Relaxed structures: Pb8Cd4Sn4AsTe15

A second As atom was put on Te sites at different distances from the first, in As-doped Pb2CdSnTe4. All runs used one cell of 32 atoms, in which the atoms and the lattice relaxed.

Pb8Cd4Sn4AsTe15 (Cm), relaxed in PBEsol (our DFT code):
{"group": "Cm", "cell": {"a": 17.629, "b": 8.819, "c": 12.606, "beta": 90.27}, "sites": [["As", "2a", 0.3804, 0.5, 0.9999], ["Cd", "2a", 0.1246, 0.5, 0.2468], ["Cd", "2a", 0.125, 0, 0.2486], ["Cd", "2a", 0.3747, 0.5, 0.7811], ["Cd", "2a", 0.3752, 0, 0.7517], ["Pb", "2a", 0.124, 0.5, 0.7506], ["Pb", "2a", 0.1265, 0, 0.7511], ["Pb", "2a", 0.3745, 0.5, 0.2434], ["Pb", "2a", 0.3747, 0, 0.2488], ["Pb", "4b", 0.2546, 0.2673, 0.0003], ["Pb", "4b", 0.4994, 0.2528, 0.5001], ["Sn", "4b", 0.2509, 0.253, 0.4995], ["Sn", "4b", 0.4937, 0.2678, 0.0007], ["Te", "2a", 0.117, 0.5, 0.0037], ["Te", "2a", 0.1266, 0, 0.0045], ["Te", "2a", 0.1272, 0.5, 0.4916], ["Te", "2a", 0.1289, 0, 0.4927], ["Te", "2a", 0.3721, 0.5, 0.501], ["Te", "2a", 0.3721, 0, 0.5049], ["Te", "2a", 0.3776, 0, 0.9931], ["Te", "4b", 0.0085, 0.2498, 0.2452], ["Te", "4b", 0.2412, 0.2495, 0.2508], ["Te", "4b", 0.2593, 0.2519, 0.7445], ["Te", "4b", 0.4917, 0.2519, 0.7519]]}

Pb8Cd4Sn4AsTe15 (Cm), relaxed in LDA (CP2K):
{"group": "Cm", "cell": {"a": 17.444, "b": 8.742, "c": 12.496, "beta": 90.19}, "sites": [["As", "2a", 0.3795, 0.5, 0.0004], ["Cd", "2a", 0.1245, 0.5, 0.2489], ["Cd", "2a", 0.1251, 0, 0.2501], ["Cd", "2a", 0.3746, 0.5, 0.782], ["Cd", "2a", 0.3751, 0, 0.7529], ["Pb", "2a", 0.1234, 0.5, 0.7522], ["Pb", "2a", 0.1265, 0, 0.7523], ["Pb", "2a", 0.3744, 0.5, 0.2433], ["Pb", "2a", 0.3747, 0, 0.2493], ["Pb", "4b", 0.2548, 0.268, 0.0017], ["Pb", "4b", 0.4994, 0.2528, 0.5017], ["Sn", "4b", 0.2509, 0.253, 0.501], ["Sn", "4b", 0.4933, 0.2686, 0.0022], ["Te", "2a", 0.1185, 0.5, 0.0022], ["Te", "2a", 0.1267, 0.5, 0.492], ["Te", "2a", 0.1273, 0, 0.0026], ["Te", "2a", 0.128, 0, 0.4928], ["Te", "2a", 0.3728, 0.5, 0.4979], ["Te", "2a", 0.3729, 0, 0.5028], ["Te", "2a", 0.3772, 0, 0.9935], ["Te", "4b", 0.0076, 0.2498, 0.2445], ["Te", "4b", 0.2424, 0.2497, 0.2484], ["Te", "4b", 0.2583, 0.252, 0.7436], ["Te", "4b", 0.4926, 0.252, 0.7494]]}

Pb4Cd2Sn2AsTe7 (P1), close pair, relaxed in PBEsol (our DFT code):
32
Lattice="0.0086 -8.7956 -0.0082 5.0525 -4.3958 7.1641 -10.2225 0.0168 7.1989" pbc="T T T"
Pb 0.037 -8.646 0.055
Pb 0.042 -4.566 0.085
Te -2.496 -8.785 1.925
As 1.273 -6.627 1.921
Te 1.248 -2.197 1.877
Te -2.491 -4.387 1.964
Sn 2.455 -4.567 3.489
Sn -5.076 -8.768 3.577
Sn 2.292 -8.645 3.625
Cd -1.084 -6.726 3.574
Sn -5.082 -4.416 3.602
Cd -1.193 -2.005 3.703
As -0.002 -8.763 5.231
Te -0.076 -4.382 5.201
Te -3.825 -6.594 5.302
Te -3.807 -2.191 5.292
Pb 1.188 -10.814 7.069
Pb -2.48 -8.766 7.098
Pb 1.192 -6.73 7.105
Pb -2.58 -4.415 7.166
Pb -6.409 -2.169 7.192
Pb -6.542 -6.607 7.283
Te -1.364 -10.988 9.051
Te -5.056 -8.781 9.078
Te -1.354 -6.588 9.079
Te -5.089 -4.39 9.103
Cd -3.913 -10.964 10.762
Cd -3.911 -6.605 10.777
Te -6.446 -10.975 12.393
Te -2.665 -8.787 12.42
Te -2.675 -4.387 12.397
Te -6.348 -6.598 12.548

Pb4Cd2Sn2AsTe7 (P1), close pair, relaxed in LDA (CP2K):
32
Lattice="0.0084 -8.7147 -0.0072 4.9981 -4.3561 7.0812 -10.1484 0.0157 7.1404" pbc="T T T"
Pb 0.031 -8.56 0.06
Pb 0.043 -4.527 0.093
Te 1.255 -2.174 1.825
Te -2.474 -8.706 1.865
As 1.255 -6.56 1.883
Te -2.46 -4.345 1.917
Sn 2.422 -4.525 3.454
Sn -5.042 -8.688 3.552
Sn 2.23 -8.561 3.602
Cd -1.155 -6.663 3.576
Sn -5.048 -4.376 3.58
Cd -1.204 -1.994 3.651
As -0.013 -8.685 5.187
Te -0.064 -4.344 5.157
Te -3.793 -6.533 5.267
Te -3.776 -2.173 5.255
Pb 1.162 -10.701 6.977
Pb -2.496 -8.687 7.044
Pb 1.159 -6.684 7.015
Pb -2.578 -4.375 7.103
Pb -6.36 -2.15 7.137
Pb -6.544 -6.553 7.267
Te -1.345 -10.888 8.932
Te -4.991 -8.7 8.95
Te -1.341 -6.529 8.961
Te -5.041 -4.355 8.985
Cd -3.895 -10.866 10.66
Cd -3.896 -6.548 10.69
Te -6.399 -10.872 12.294
Te -2.638 -8.713 12.313
Te -2.652 -4.347 12.286
Te -6.315 -6.535 12.441

Pb4Cd2Sn2AsTe7 (Cm), middle pair, relaxed in PBEsol (our DFT code):
{"group": "Cm", "cell": {"a": 17.484, "b": 8.753, "c": 12.626, "beta": 90.02}, "sites": [["As", "2a", 0.37, 0.5, 0.4939], ["As", "2a", 0.38, 0.5, 0.0053], ["Cd", "2a", 0.1237, 0.5, 0.2521], ["Cd", "2a", 0.125, 0, 0.2543], ["Cd", "2a", 0.3743, 0.5, 0.7915], ["Cd", "2a", 0.3754, 0, 0.7496], ["Pb", "2a", 0.1225, 0.5, 0.7505], ["Pb", "2a", 0.1281, 0, 0.7505], ["Pb", "2a", 0.3741, 0.5, 0.2639], ["Pb", "2a", 0.3743, 0, 0.2484], ["Pb", "4b", 0.2545, 0.2686, 0.0004], ["Pb", "4b", 0.4948, 0.2702, 0.5001], ["Sn", "4b", 0.2574, 0.2705, 0.4984], ["Sn", "4b", 0.4934, 0.269, 0.0012], ["Te", "2a", 0.1156, 0.5, 0.0025], ["Te", "2a", 0.1229, 0.5, 0.4919], ["Te", "2a", 0.127, 0, 0.0034], ["Te", "2a", 0.1341, 0, 0.4929], ["Te", "2a", 0.3727, 0, 0.5014], ["Te", "2a", 0.3774, 0, 0.9903], ["Te", "4b", 0.0084, 0.2496, 0.2422], ["Te", "4b", 0.2407, 0.2499, 0.2473], ["Te", "4b", 0.2607, 0.2546, 0.7393], ["Te", "4b", 0.4916, 0.254, 0.7497]]}

Pb4Cd2Sn2AsTe7 (Cm), middle pair, relaxed in LDA (CP2K):
{"group": "Cm", "cell": {"a": 17.286, "b": 8.679, "c": 12.535, "beta": 90.02}, "sites": [["As", "2a", 0.3708, 0.5, 0.4901], ["As", "2a", 0.3792, 0.5, 0.0058], ["Cd", "2a", 0.1234, 0.5, 0.2543], ["Cd", "2a", 0.1255, 0, 0.2555], ["Cd", "2a", 0.3746, 0.5, 0.7925], ["Cd", "2a", 0.3754, 0, 0.7512], ["Pb", "2a", 0.122, 0.5, 0.7515], ["Pb", "2a", 0.1282, 0, 0.7513], ["Pb", "2a", 0.3741, 0.5, 0.2647], ["Pb", "2a", 0.3743, 0, 0.2495], ["Pb", "4b", 0.2552, 0.2694, 0.0022], ["Pb", "4b", 0.4943, 0.271, 0.502], ["Sn", "4b", 0.2573, 0.2709, 0.5005], ["Sn", "4b", 0.4933, 0.2694, 0.0031], ["Te", "2a", 0.1169, 0.5, 0.0001], ["Te", "2a", 0.1224, 0.5, 0.4925], ["Te", "2a", 0.1276, 0, 0.0006], ["Te", "2a", 0.1327, 0, 0.4929], ["Te", "2a", 0.3732, 0, 0.4987], ["Te", "2a", 0.3768, 0, 0.9905], ["Te", "4b", 0.0074, 0.2493, 0.2413], ["Te", "4b", 0.2419, 0.2504, 0.2446], ["Te", "4b", 0.2595, 0.2548, 0.7389], ["Te", "4b", 0.4924, 0.2545, 0.7466]]}

Pb4Cd2Sn2AsTe7 (Cm), far pair, relaxed in PBEsol (our DFT code):
{"group": "Cm", "cell": {"a": 17.484, "b": 8.748, "c": 12.6, "beta": 90.08}, "sites": [["As", "2a", 0.1313, 0, 0.4996], ["As", "2a", 0.38, 0.5, 0.9993], ["Cd", "2a", 0.1244, 0, 0.2821], ["Cd", "2a", 0.1246, 0.5, 0.2489], ["Cd", "2a", 0.3748, 0.5, 0.7816], ["Cd", "2a", 0.3754, 0, 0.7504], ["Pb", "2a", 0.1236, 0.5, 0.7494], ["Pb", "2a", 0.1267, 0, 0.7463], ["Pb", "2a", 0.3727, 0.5, 0.2463], ["Pb", "2a", 0.3763, 0, 0.2496], ["Pb", "4b", 0.0039, 0.2298, 0.5], ["Pb", "4b", 0.2541, 0.2644, 0.9991], ["Sn", "4b", 0.2448, 0.2357, 0.499], ["Sn", "4b", 0.4951, 0.2704, 0], ["Te", "2a", 0.1167, 0.5, 0.0023], ["Te", "2a", 0.1267, 0.5, 0.4907], ["Te", "2a", 0.1272, 0, 0.9997], ["Te", "2a", 0.3659, 0.5, 0.4992], ["Te", "2a", 0.3769, 0, 0.5029], ["Te", "2a", 0.3789, 0, 0.9916], ["Te", "4b", 0.0092, 0.2473, 0.242], ["Te", "4b", 0.2407, 0.2472, 0.2489], ["Te", "4b", 0.2598, 0.2524, 0.7415], ["Te", "4b", 0.4914, 0.2519, 0.7495]]}

Pb4Cd2Sn2AsTe7 (Cm), far pair, relaxed in LDA (CP2K):
{"group": "Cm", "cell": {"a": 17.292, "b": 8.676, "c": 12.502, "beta": 90.12}, "sites": [["As", "2a", 0.1304, 0, 0.4997], ["As", "2a", 0.3793, 0.5, 0.9994], ["Cd", "2a", 0.1241, 0, 0.2827], ["Cd", "2a", 0.1244, 0.5, 0.2511], ["Cd", "2a", 0.3748, 0.5, 0.7822], ["Cd", "2a", 0.3752, 0, 0.752], ["Pb", "2a", 0.1232, 0.5, 0.751], ["Pb", "2a", 0.1266, 0, 0.7464], ["Pb", "2a", 0.3723, 0.5, 0.2467], ["Pb", "2a", 0.3761, 0, 0.2508], ["Pb", "4b", 0.0043, 0.2291, 0.5019], ["Pb", "4b", 0.2545, 0.2651, 0.0011], ["Sn", "4b", 0.2446, 0.2351, 0.501], ["Sn", "4b", 0.4948, 0.271, 0.0018], ["Te", "2a", 0.1181, 0.5, 0.0003], ["Te", "2a", 0.1262, 0.5, 0.4913], ["Te", "2a", 0.1279, 0, 0.9963], ["Te", "2a", 0.3673, 0.5, 0.4961], ["Te", "2a", 0.3775, 0, 0.5005], ["Te", "2a", 0.3782, 0, 0.9918], ["Te", "4b", 0.0081, 0.2475, 0.2412], ["Te", "4b", 0.2418, 0.2473, 0.2462], ["Te", "4b", 0.2587, 0.2522, 0.7408], ["Te", "4b", 0.4925, 0.2521, 0.7468]]}
